Relaxed structures: CoNiSi4

One point defect at a time was put into CoNiSi4: Ni-on-Si antisite; Si-on-Ni antisite. The perfect cell has 24 atoms. Its lattice was held, and the atoms relaxed.

A neutral Ni-on-Si antisite in CoNiSi4 (P4/mmm), 24-atom cell, relaxed in PBEsol (Quantum ESPRESSO):
24
Lattice="3.7738 5.3234 -3.7738 -3.7738 5.3234 -3.7738 3.7738 5.3234 3.7738" pbc="T T T"
Co 1.887 7.984 -5.653
Si -0.039 9.291 -5.62
Co 1.887 13.271 -5.613
Si -1.887 6.735 -3.774
Si 1.887 6.679 -3.774
Si 1.887 9.289 -3.774
Ni 0.044 10.679 -3.774
Ni 3.73 10.679 -3.774
Si 1.887 12.001 -3.774
Si 0.007 6.677 -1.89
Si 3.767 6.677 -1.89
Co 1.887 7.984 -1.894
Si -0.039 9.291 -1.928
Si 3.812 9.291 -1.928
Si 3.78 12 -1.884
Co 1.887 13.271 -1.935
Si 0.039 3.967 -1.846
Ni 1.887 3.995 0
Si 1.887 6.629 0
Si 1.887 9.289 0
Si 5.661 9.292 0
Ni 0.001 10.645 0
Ni 3.773 10.645 0
Si 3.767 6.677 1.89

A neutral Si-on-Ni antisite in CoNiSi4 (P4/mmm), 24-atom cell, relaxed in PBEsol (Quantum ESPRESSO):
{"group": "I4/mmm", "cell": {"a": 7.548, "c": 10.647}, "sites": [["Co", "8f", 0.25, 0.25, 0.25], ["Ni", "2b", 0, 0, 0.5], ["Ni", "4c", 0, 0.5, 0], ["Si", "2a", 0, 0, 0], ["Si", "16n", 0, 0.2475, 0.3745], ["Si", "16n", 0, 0.2603, 0.1321]]}
